Relaxed structures: LiCa4B3N6

In LiCa4B3N6, every Ca atom was replaced by Sr or Ba. Each began in the structure of LiCa4B3N6, and the atoms and the lattice relaxed within its symmetry.

LiCa4B3N6 (Im-3m), relaxed in HSE06 (VASP):
{"group": "Im-3m", "cell": {"a": 7.1}, "sites": [["B", "6b", 0, 0, 0.5], ["Ca", "8c", 0.25, 0.25, 0.25], ["Li", "2a", 0, 0, 0], ["N", "12e", 0, 0, 0.3127]]}

LiCa4B3N6 (Im-3m), relaxed in BEEF-vdW (VASP):
{"group": "Im-3m", "cell": {"a": 7.157}, "sites": [["B", "6b", 0, 0, 0.5], ["Ca", "8c", 0.25, 0.25, 0.25], ["Li", "2a", 0, 0, 0], ["N", "12e", 0, 0, 0.3128]]}

LiCa4B3N6 (Im-3m), relaxed in LDA (Quantum ESPRESSO):
{"group": "Im-3m", "cell": {"a": 6.952}, "sites": [["B", "6b", 0, 0, 0.5], ["Ca", "8c", 0.25, 0.25, 0.25], ["Li", "2a", 0, 0, 0], ["N", "12e", 0, 0, 0.3087]]}

LiCa4B3N6 (Im-3m), relaxed in SCAN (VASP):
{"group": "Im-3m", "cell": {"a": 7.089}, "sites": [["B", "6b", 0, 0, 0.5], ["Ca", "8c", 0.25, 0.25, 0.25], ["Li", "2a", 0, 0, 0], ["N", "12e", 0, 0, 0.3124]]}

LiCa4B3N6 (Im-3m), relaxed in SOGGA11-X (VASP):
{"group": "Im-3m", "cell": {"a": 7.122}, "sites": [["B", "6b", 0, 0, 0.5], ["Ca", "8c", 0.25, 0.25, 0.25], ["Li", "2a", 0, 0, 0], ["N", "12e", 0, 0, 0.313]]}

LiCa4B3N6 (Im-3m), relaxed in optB88-vdW (SIESTA):
{"group": "Im-3m", "cell": {"a": 7.106}, "sites": [["B", "6b", 0, 0, 0.5], ["Ca", "8c", 0.25, 0.25, 0.25], ["Li", "2a", 0, 0, 0], ["N", "12e", 0, 0, 0.3089]]}

LiSr4B3N6 (Im-3m), relaxed in BEEF-vdW (VASP):
{"group": "Im-3m", "cell": {"a": 7.517}, "sites": [["B", "6b", 0, 0, 0.5], ["Li", "2a", 0, 0, 0], ["N", "12e", 0, 0, 0.3205], ["Sr", "8c", 0.25, 0.25, 0.25]]}

LiSr4B3N6 (Im-3m), relaxed in LDA (Quantum ESPRESSO):
{"group": "Im-3m", "cell": {"a": 7.303}, "sites": [["B", "6b", 0, 0, 0.5], ["Li", "2a", 0, 0, 0], ["N", "12e", 0, 0, 0.3165], ["Sr", "8c", 0.25, 0.25, 0.25]]}

LiSr4B3N6 (Im-3m), relaxed in SCAN (VASP):
{"group": "Im-3m", "cell": {"a": 7.441}, "sites": [["B", "6b", 0, 0, 0.5], ["Li", "2a", 0, 0, 0], ["N", "12e", 0, 0, 0.32], ["Sr", "8c", 0.25, 0.25, 0.25]]}

LiSr4B3N6 (Im-3m), relaxed in SOGGA11-X (VASP):
{"group": "Im-3m", "cell": {"a": 7.486}, "sites": [["B", "6b", 0, 0, 0.5], ["Li", "2a", 0, 0, 0], ["N", "12e", 0, 0, 0.3209], ["Sr", "8c", 0.25, 0.25, 0.25]]}

LiSr4B3N6 (Im-3m), relaxed in optB88-vdW (SIESTA):
{"group": "Im-3m", "cell": {"a": 7.464}, "sites": [["B", "6b", 0, 0, 0.5], ["Li", "2a", 0, 0, 0], ["N", "12e", 0, 0, 0.3165], ["Sr", "8c", 0.25, 0.25, 0.25]]}

LiBa4B3N6 (Im-3m), unstable to distortion according to a learned potential, relaxed in BEEF-vdW (VASP):
{"group": "Im-3m", "cell": {"a": 7.911}, "sites": [["B", "6b", 0, 0, 0.5], ["Ba", "8c", 0.25, 0.25, 0.25], ["Li", "2a", 0, 0, 0], ["N", "12e", 0, 0, 0.3286]]}

LiBa4B3N6 (Im-3m), unstable to distortion according to a learned potential, relaxed in LDA (Quantum ESPRESSO):
{"group": "Im-3m", "cell": {"a": 7.72}, "sites": [["B", "6b", 0, 0, 0.5], ["Ba", "8c", 0.25, 0.25, 0.25], ["Li", "2a", 0, 0, 0], ["N", "12e", 0, 0, 0.3255]]}

LiBa4B3N6 (Im-3m), unstable to distortion according to a learned potential, relaxed in SCAN (VASP):
{"group": "Im-3m", "cell": {"a": 7.841}, "sites": [["B", "6b", 0, 0, 0.5], ["Ba", "8c", 0.25, 0.25, 0.25], ["Li", "2a", 0, 0, 0], ["N", "12e", 0, 0, 0.3283]]}

LiBa4B3N6 (Im-3m), unstable to distortion according to a learned potential, relaxed in SOGGA11-X (VASP):
{"group": "Im-3m", "cell": {"a": 7.92}, "sites": [["B", "6b", 0, 0, 0.5], ["Ba", "8c", 0.25, 0.25, 0.25], ["Li", "2a", 0, 0, 0], ["N", "12e", 0, 0, 0.3297]]}

LiBa4B3N6 (Im-3m), unstable to distortion according to a learned potential, relaxed in optB88-vdW (SIESTA):
{"group": "Im-3m", "cell": {"a": 7.872}, "sites": [["B", "6b", 0, 0, 0.5], ["Ba", "8c", 0.25, 0.25, 0.25], ["Li", "2a", 0, 0, 0], ["N", "12e", 0, 0, 0.325]]}

LiSr4B3N6 (Im-3m), held on the lattice of LiCa4B3N6, relaxed in HSE06 (VASP):
{"group": "Im-3m", "cell": {"a": 7.099}, "sites": [["B", "6b", 0, 0, 0.5], ["Li", "2a", 0, 0, 0], ["N", "12e", 0, 0, 0.3139], ["Sr", "8c", 0.25, 0.25, 0.25]]}

LiSr4B3N6 (Im-3m), held on the lattice of LiCa4B3N6, relaxed in PBEsol (VASP):
{"group": "Im-3m", "cell": {"a": 7.045}, "sites": [["B", "6b", 0, 0, 0.5], ["Li", "2a", 0, 0, 0], ["N", "12e", 0, 0, 0.3112], ["Sr", "8c", 0.25, 0.25, 0.25]]}

LiSr4B3N6 (Im-3m), held on the lattice of LiCa4B3N6, relaxed in r2SCAN (VASP):
{"group": "Im-3m", "cell": {"a": 7.096}, "sites": [["B", "6b", 0, 0, 0.5], ["Li", "2a", 0, 0, 0], ["N", "12e", 0, 0, 0.3135], ["Sr", "8c", 0.25, 0.25, 0.25]]}

LiSr4B3N6 (Im-3m), held on the lattice of LiCa4B3N6, relaxed in BEEF-vdW (VASP):
{"group": "Im-3m", "cell": {"a": 7.157}, "sites": [["B", "6b", 0, 0, 0.5], ["Li", "2a", 0, 0, 0], ["N", "12e", 0, 0, 0.314], ["Sr", "8c", 0.25, 0.25, 0.25]]}

LiSr4B3N6 (Im-3m), held on the lattice of LiCa4B3N6, relaxed in LDA (Quantum ESPRESSO):
{"group": "Im-3m", "cell": {"a": 6.953}, "sites": [["B", "6b", 0, 0, 0.5], ["Li", "2a", 0, 0, 0], ["N", "12e", 0, 0, 0.31], ["Sr", "8c", 0.25, 0.25, 0.25]]}

LiSr4B3N6 (Im-3m), held on the lattice of LiCa4B3N6, relaxed in SCAN (VASP):
{"group": "Im-3m", "cell": {"a": 7.089}, "sites": [["B", "6b", 0, 0, 0.5], ["Li", "2a", 0, 0, 0], ["N", "12e", 0, 0, 0.3137], ["Sr", "8c", 0.25, 0.25, 0.25]]}

LiSr4B3N6 (Im-3m), held on the lattice of LiCa4B3N6, relaxed in SOGGA11-X (VASP):
{"group": "Im-3m", "cell": {"a": 7.122}, "sites": [["B", "6b", 0, 0, 0.5], ["Li", "2a", 0, 0, 0], ["N", "12e", 0, 0, 0.3143], ["Sr", "8c", 0.25, 0.25, 0.25]]}

LiSr4B3N6 (Im-3m), held on the lattice of LiCa4B3N6, relaxed in optB88-vdW (SIESTA):
{"group": "Im-3m", "cell": {"a": 7.106}, "sites": [["B", "6b", 0, 0, 0.5], ["Li", "2a", 0, 0, 0], ["N", "12e", 0, 0, 0.3103], ["Sr", "8c", 0.25, 0.25, 0.25]]}
